Computed properties of Ga4Al2Sb2PN3 (Pm)

This crystal was built from Ga4Al2P3As3 (Pm; itself made from GaP by substitution) by replacing As by N, then replacing 66.7% of the P by Sb in an ordered pattern.

PBEsol: plane-wave DFT, gave the structure
PET-MAD-S 1.6: machine-learned potential, relaxed for itself

Computing times, on virtual CPUs of a shared Intel Xeon (Granite Rapids) server
Method | k-points | One run
PBEsol | 5×9×4 | 2.8 min on 1 CPU
r2SCAN | 5×9×4 | 5.3 min on 1 CPU
PET-MAD-S 1.6 | n/a | under 1 s on 1 CPU
One run is the wall time to compute the 12-atom cell from scratch, at fixed geometry with those k-points, plus any analysis of its bands, orbitals and charges, which differs between methods.

The cell's proportions changed by 23% as it relaxed. The density of states is a broadened average over interpolated bands, and can be 20% or more from the value at the Fermi level itself. The formation energy's elemental references include orthorhombic P.

The crystal is monoclinic (Pm). Its primitive cell in fractional coordinates:
a, b, c = 6.995, 3.308, 9.439 Å; α, β, γ = 90°, 87.01°, 90°
Al 0.7537 0.5 0.3628
Al 0.3841 0 0.3648
P 0.2165 0.5 0.8909
Sb 0.0316 0 0.2423
Sb 0.6571 0 0.9066
Ga 0.011 0 0.9614
Ga 0.6467 0 0.6238
Ga 0.4389 0.5 0.0856
Ga 0.2492 0.5 0.6461
N 0.5016 0.5 0.2968
N 0.3586 0 0.5642
N 0.7509 0.5 0.5548

Property | Method and value
Formation energy (eV/atom) | PBEsol gives −0.215, PET-MAD-S 1.6 gives −0.294
Volume per atom (Å³) | PBEsol gives 18.18, PET-MAD-S 1.6 gives 18.61
Bulk modulus (GPa) | PET-MAD-S 1.6 gives 78
Density of states within 0.4 eV of E_F (states/eV per atom) | PBEsol gives 0.23

It has no band gap in PBEsol.

At 0 K, PET-MAD-S 1.6 finds no imaginary vibration in a supercell of 48 atoms.